Computed properties of PbCd2S2Se (Cmc21)

PbCd2S2Se was derived from PbSn2S2Se (Cmc21) by replacing Sn by Cd.

Structure relaxed by HSE06 in our DFT code. Also run on that structure: rSCAN (VASP). Relaxed separately: r2SCAN (our DFT code) and the machine-learned potential PET-MAD-S 1.6.

Computing times, on virtual CPUs of a shared AMD EPYC server
Method | k-points | One run
HSE06 (our DFT code) | 3×3×3 | 2.1 min on 2 CPUs
r2SCAN (our DFT code) | 5×5×5 | 3.5 min on 1 CPU
rSCAN (VASP) | 5×5×5 | not given
OFR2 (VASP) | 5×5×5 | not given
DD-r2SCANH (VASP) | 3×3×3 | not given
PET-MAD-S 1.6 | n/a | under 1 s on 1 CPU
One run is the wall time to compute the 12-atom cell from scratch, at fixed geometry with those k-points, plus any analysis of its bands, orbitals and charges, which differs between methods. One run of DD-r2SCANH (VASP) leaves out the run for its permittivity. Semilocal runs correct the energies, forces and stresses of HSE06 (our DFT code) for a coarse k-mesh, and a single run's time leaves them out.

The cell's proportions changed by 73% as it relaxed. Spin-orbit coupling is left out of the properties listed below, though the crystal holds Pb. The formation energy's elemental references include the S8 molecule. The HSE06 k-mesh is coarse, which can put its gap about 0.05 eV off.

Property | Method and value
Band gap (eV) | HSE06 gives 2.63, r2SCAN gives 2.26, rSCAN gives 2.24
Formation energy (eV/atom) | HSE06 gives −0.649, r2SCAN gives −0.694, PET-MAD-S 1.6 gives −0.698
Volume per atom (Å³) | HSE06 gives 29.37, r2SCAN gives 29.20, PET-MAD-S 1.6 gives 28.94
Bulk modulus (GPa) | PET-MAD-S 1.6 gives 44
Harmonic-mean electron mass (m_e) | r2SCAN gives 0.672
Harmonic-mean hole mass (m_e) | r2SCAN gives 1.18
Highest TO phonon at Γ (cm⁻¹) | HSE06 gives 286, r2SCAN gives 287, PET-MAD-S 1.6 gives 289

In HSE06 the gap is indirect.

At 0 K, HSE06 finds no imaginary vibration at the zone centre.

{"space_group": "Cmc21 (No. 36)", "abc_angstrom": [13.445, 7.81, 6.712], "angles": [90, 90, 90], "sites": [["S", "8b", 0.1845, 0.1498, 0.0619], ["Se", "4a", 0, 0.7036, 0.0447], ["Cd", "8b", 0.1756, 0.1577, 0.4402], ["Pb", "4a", 0, 0.6827, 0.4769]]}

Cd has 3 S at 2.54 and 1 Se at 2.69 Å; Pb has 2 S at 2.86 and 2 Se at 2.91 to 3.05 Å.